Crystal record: TlCuO (P4322)

TlCuO was derived from InCuO (P4322; itself made from Cu2O by substitution) by replacing In by Tl.

We optimised the atoms and lattice with plane-wave r2SCAN in VASP, keeping the symmetry. We then ran PBE (Quantum ESPRESSO) on the result. For comparison we relaxed it with PBEsol (VASP).

Computing times, on virtual CPUs of a shared server
Method | k-points | One run
r2SCAN (VASP) | 5×5×3 | not given
r2SCAN (GPAW) | 5×5×3 | 8 min on 8 CPUs
PBEsol (VASP) | 5×5×3 | not given
PBE (Quantum ESPRESSO) | 5×5×3 | not given
r2SCAN (VASP, second run) | 5×5×3 | not given
One run is the wall time to compute the 12-atom cell from scratch, at fixed geometry with those k-points, plus any analysis of its bands, orbitals and charges, which differs between methods.

Spin-orbit coupling is left out of the properties listed below, though the crystal holds Tl.

Property | r2SCAN | PBEsol | PBE
Band gap (eV) | 0.67 | 0.34 | 0.46
Formation energy (eV/atom) | −0.522 | −0.436 | n/a
Volume per atom (Å³) | 20.61 | 20.04 | n/a
Harmonic-mean electron mass (m_e) | 0.401 | 0.662 | n/a
Harmonic-mean hole mass (m_e) | 1.82 | 1.67 | n/a
Highest TO phonon at Γ (cm⁻¹) | n/a | 657 | n/a

In r2SCAN the gap is indirect; the valence edge is mainly Cu d and O p. In GPAW, r2SCAN gives a formation energy of −0.477 eV/atom. The machine-learned potential SevenNet-0 has no result, as it relaxes the parent to another structure.

At 0 K, PBEsol finds almost no stiffness against one strain.

The crystal is tetragonal (P4322). Its primitive cell in POSCAR format:
TlCuO
1.0
5.2666 0 0
0 5.2666 0
0 0 8.9186
O Cu Tl
4 4 4
Direct
0 0.3768 0.5
0.3768 0 0.75
0 0.6232 0
0.6232 0 0.25
0.1736 0.1736 0.625
0.8264 0.1736 0.375
0.8264 0.8264 0.125
0.1736 0.8264 0.875
0.7514 0.7514 0.625
0.2486 0.7514 0.375
0.2486 0.2486 0.125
0.7514 0.2486 0.875